Relaxed structures: TaNbN2

In TaNbN2, every N atom was replaced by C or P. Each began in the structure of TaNbN2, and the atoms and the lattice relaxed within its symmetry.

TaNbN2 (P3m1), unstable to distortion according to a learned potential, relaxed in r2SCAN:
{"group": "P3m1", "cell": {"a": 3.157, "c": 6.045}, "sites": [["N", "1a", 0, 0, 0.8607], ["N", "1c", "2/3", "1/3", 0.3505], ["Nb", "1a", 0, 0, 0.5311], ["Ta", "1c", "2/3", "1/3", 0.0276]]}

TaNbP2 (P3m1), unstable to distortion according to a learned potential, relaxed in r2SCAN:
{"group": "P3m1", "cell": {"a": 3.473, "c": 7.557}, "sites": [["Nb", "1a", 0, 0, 0.5333], ["P", "1a", 0, 0, 0.853], ["P", "1c", "2/3", "1/3", 0.3506], ["Ta", "1c", "2/3", "1/3", 0.0331]]}

TaNbC2 (P3m1), held on the lattice of TaNbN2, relaxed in r2SCAN:
{"group": "P3m1", "cell": {"a": 3.157, "c": 6.046}, "sites": [["C", "1a", 0, 0, 0.8679], ["C", "1c", "2/3", "1/3", 0.3645], ["Nb", "1a", 0, 0, 0.5194], ["Ta", "1c", "2/3", "1/3", 0.0182]]}
